Relaxed structures: VSnSe4

Biaxial strain was applied to VSnSe4 in the (0001) plane. Positive strain is tensile. The atoms and the rest of the lattice relaxed, so that the only stress is the imposed one.

VSnSe4 (P-3m1), -1.2% biaxial strain in the (0001) plane, spin-polarized, relaxed in PBE+D3(BJ) (GPAW):
{"group": "P-3m1", "cell": {"a": 3.605, "c": 11.779}, "sites": [["Se", "2d", "1/3", "2/3", 0.1418], ["Se", "2d", "1/3", "2/3", 0.6232], ["Sn", "1a", 0, 0, 0], ["V", "1b", 0, 0, 0.5]]}

VSnSe4 (P-3m1), -2.4% biaxial strain in the (0001) plane, spin-polarized, relaxed in PBE+D3(BJ) (GPAW):
{"group": "P-3m1", "cell": {"a": 3.561, "c": 11.946}, "sites": [["Se", "2d", "1/3", "2/3", 0.1411], ["Se", "2d", "1/3", "2/3", 0.6233], ["Sn", "1a", 0, 0, 0], ["V", "1b", 0, 0, 0.5]]}

VSnSe4 (P-3m1), -3.6% biaxial strain in the (0001) plane, spin-polarized, relaxed in PBE+D3(BJ) (GPAW):
{"group": "P-3m1", "cell": {"a": 3.517, "c": 12.1}, "sites": [["Se", "2d", "1/3", "2/3", 0.1407], ["Se", "2d", "1/3", "2/3", 0.6233], ["Sn", "1a", 0, 0, 0], ["V", "1b", 0, 0, 0.5]]}

VSnSe4 (P-3m1), -3.6% biaxial strain in the (0001) plane, other dimensions held, spin-polarized, relaxed in PBE+D3(BJ) (GPAW):
{"group": "P-3m1", "cell": {"a": 3.517, "c": 11.632}, "sites": [["Se", "2d", "1/3", "2/3", 0.1456], ["Se", "2d", "1/3", "2/3", 0.6271], ["Sn", "1a", 0, 0, 0], ["V", "1b", 0, 0, 0.5]]}
